Relaxed structures: TiSi

The amount of Bi in TiSi was varied, by putting it in place of one Si atom in cells of 32, 16 and 8 atoms. In each cell the atoms and the lattice relaxed.

Bi substituting for Si in TiSi (Pnma), 6.25% Bi, relaxed in LDA (VASP):
32
Lattice="-6.4628 0 -4.9694 6.4702 0 -4.9791 0.0037 -7.2785 -4.9743" pbc="T T T"
Si 0.307 -6.369 -11.704
Bi 3.597 -6.369 -10.814
Si -2.959 -6.369 -10.7
Ti -1.132 -4.558 -10.593
Ti -5.329 -6.369 -9.299
Ti 1.139 -6.369 -9.288
Ti 1.121 -2.69 -9.32
Si -3.515 -4.559 -9.209
Si 2.899 -4.45 -9.116
Ti -1.972 -6.369 -8.301
Si 6.164 -4.56 -8.181
Si -0.249 -4.535 -8.194
Si -0.302 -0.898 -8.176
Ti 4.367 -6.369 -8.075
Ti -2.079 -2.754 -8.093
Ti 4.388 -2.705 -8.098
Ti 2.073 -4.54 -6.777
Ti -4.433 -4.442 -6.845
Si 0.277 -2.719 -6.751
Ti 2.033 -1.017 -6.849
Ti -4.393 -0.919 -6.772
Si 0.294 -6.369 -6.732
Si -6.189 -2.739 -6.746
Si -2.942 -2.718 -5.69
Si 3.525 -2.741 -5.695
Ti -1.042 -4.433 -5.59
Ti 5.425 -1.026 -5.595
Ti -1.136 -0.901 -5.619
Ti 1.117 -2.769 -4.345
Si -3.519 -0.9 -4.234
Si 2.896 -1.009 -4.142
Si -0.253 -0.924 -3.22

Bi substituting for Si in TiSi (Pnma), 12.5% Bi, relaxed in LDA (VASP):
16
Lattice="-0.0083 3.6971 5.0017 -0.0083 -3.6971 5.0017 6.5143 0 -0.0108" pbc="T T T"
Ti 4.542 0.924 1.663
Si 6.236 -0.94 1.768
Ti 2.005 -1.043 3.171
Si 0.296 0.924 3.23
Bi 3.603 0.924 4.131
Si 3.526 -2.773 4.262
Ti 5.455 -1.044 4.364
Ti 5.455 2.892 4.364
Ti 1.088 -2.773 5.62
Ti 1.119 0.924 5.662
Si 2.901 -1.013 5.846
Si 2.901 2.862 5.846
Si 6.228 -0.908 6.77
Ti 4.39 0.924 6.879
Ti 1.997 -0.805 8.173
Si 0.241 0.924 8.19

Bi substituting for Si in TiSi (Pnma), 25% Bi, relaxed in LDA (VASP):
8
Lattice="0 3.6986 0 -0.0223 0 5.0919 6.7883 0 -0.027" pbc="T T T"
Ti 1.117 0.925 0.627
Si 2.945 2.774 1.001
Ti 4.746 0.925 1.71
Si 6.503 2.774 1.788
Si 0.252 0.925 3.238
Ti 1.929 2.774 3.26
Bi 3.741 0.925 4.19
Ti 5.83 2.774 4.446
